Crystal record: Hf2ZrNbO8 (I-42m)

Hf2ZrNbO8 was built from Hf2ZrTiO8 (I-42m; itself made from ZrO2 by substitution) by replacing Ti by Nb.

How was it computed?
The geometry is from PBEsol (VASP, 520 eV cutoff) under symmetry constraints. Values from the machine-learned potential MACE-MPA-0 follow a separate relaxation.

Computing times, on virtual CPUs of a shared server
Method | k-points | One run
PBEsol (VASP) | 9×9×9 | not given
SCAN (GPAW) | 9×9×9 | 27 min on 8 CPUs
MACE-MPA-0 | n/a | 1.2 s on 1 CPU
One run is the wall time to compute the 12-atom cell from scratch, at fixed geometry with those k-points, plus any analysis of its bands, orbitals and charges, which differs between methods.

Where are the atoms?
The crystal is tetragonal, I-42m (No. 121), with a = 5.033 Å, c = 10.238 Å. Its sites are O 8i (0.236, 0.236, 0.1497), 8i (0.239, 0.239, 0.3998); Nb 2b (0, 0, 1/2); Zr 2a (0, 0, 0); Hf 4d (0, 1/2, 1/4).

What does the calculation predict?
Property | Method and value
Formation energy (eV/atom) | PBEsol gives −3.306, MACE-MPA-0 gives −3.356
Volume per atom (Å³) | PBEsol gives 10.80, MACE-MPA-0 gives 11.38

It has no band gap in PBEsol, and the states at the Fermi level are mainly Nb d.

What is known of its stability?
At 0 K, MACE-MPA-0 finds it unstable against strain.